Relaxed structures: GeSi6C

In GeSi6C, every Si atom was replaced by Sn or Pb. Each began in the structure of GeSi6C, and the atoms and the lattice relaxed within its symmetry.

GeSi6C (R3m), relaxed in r2SCAN (VASP):
{"group": "R3m", "cell": {"a": 3.71, "c": 36.472}, "sites": [["C", "3a", 0, 0, 0.1219], ["Ge", "3a", 0, 0, 0.8056], ["Si", "3a", 0, 0, 0.0699], ["Si", "3a", 0, 0, 0.3152], ["Si", "3a", 0, 0, 0.3795], ["Si", "3a", 0, 0, 0.561], ["Si", "3a", 0, 0, 0.6255], ["Si", "3a", 0, 0, 0.8715]]}

GeSi6C (R3m), relaxed in PBEsol (VASP):
{"group": "R3m", "cell": {"a": 3.701, "c": 36.498}, "sites": [["C", "3a", 0, 0, 0.8778], ["Ge", "3a", 0, 0, 0.1947], ["Si", "3a", 0, 0, 0.1288], ["Si", "3a", 0, 0, 0.3747], ["Si", "3a", 0, 0, 0.439], ["Si", "3a", 0, 0, 0.6205], ["Si", "3a", 0, 0, 0.6847], ["Si", "3a", 0, 0, 0.9298]]}

GeSn6C (R3m), unstable to distortion according to a learned potential, relaxed in PBEsol (VASP):
{"group": "R3m", "cell": {"a": 4.307, "c": 43.356}, "sites": [["C", "3a", 0, 0, 0.8731], ["Ge", "3a", 0, 0, 0.1976], ["Sn", "3a", 0, 0, 0.136], ["Sn", "3a", 0, 0, 0.3771], ["Sn", "3a", 0, 0, 0.4416], ["Sn", "3a", 0, 0, 0.6186], ["Sn", "3a", 0, 0, 0.683], ["Sn", "3a", 0, 0, 0.923]]}
